Relaxed structures: VB

In VB, a fraction x of the V atoms was replaced by Nb. Every composition used one cell of 6 atoms with 3 of these sites, and the atoms and the lattice relaxed.

NbV2B3 (I4/mmm), relaxed in LDA:
{"group": "I4/mmm", "cell": {"a": 3.076, "c": 12.981}, "sites": [["B", "2b", 0, 0, 0.5], ["B", "4e", 0, 0, 0.1718], ["Nb", "2a", 0, 0, 0], ["V", "4e", 0, 0, 0.3317]]}

NbB (I4/mmm), relaxed in LDA:
{"group": "I4/mmm", "cell": {"a": 3.217, "c": 4.552}, "sites": [["B", "2b", 0, 0, 0.5], ["Nb", "2a", 0, 0, 0]]}
